Relaxed structures: AuPb4

Shear strain was applied to AuPb4 between [100] and [001]. The strain is the decrease of the right angle between them, in hundredths of a radian. Only the atoms relaxed in the strained cells.

AuPb4 (Ccce), +1.5% shear strain between [100] and [001], relaxed in PBEsol (VASP):
{"group": "C2/c", "cell": {"a": 6.902, "b": 12.075, "c": 6.775, "beta": 90.86}, "sites": [["Au", "4e", 0, 0.2494, 0.75], ["Pb", "8f", 0.1649, 0.1233, 0.0812], ["Pb", "8f", 0.165, 0.3756, 0.4208]]}

AuPb4 (Ccce), +3% shear strain between [100] and [001], relaxed in PBEsol (VASP):
{"group": "C2/c", "cell": {"a": 6.903, "b": 12.075, "c": 6.776, "beta": 91.72}, "sites": [["Au", "4e", 0, 0.249, 0.75], ["Pb", "8f", 0.1646, 0.1227, 0.0818], ["Pb", "8f", 0.1651, 0.3751, 0.4219]]}

AuPb4 (Ccce), +4.5% shear strain between [100] and [001], relaxed in PBEsol (VASP):
{"group": "C2/c", "cell": {"a": 6.904, "b": 12.075, "c": 6.777, "beta": 92.58}, "sites": [["Au", "4e", 0, 0.2488, 0.75], ["Pb", "8f", 0.1642, 0.1221, 0.0823], ["Pb", "8f", 0.1653, 0.3748, 0.4231]]}
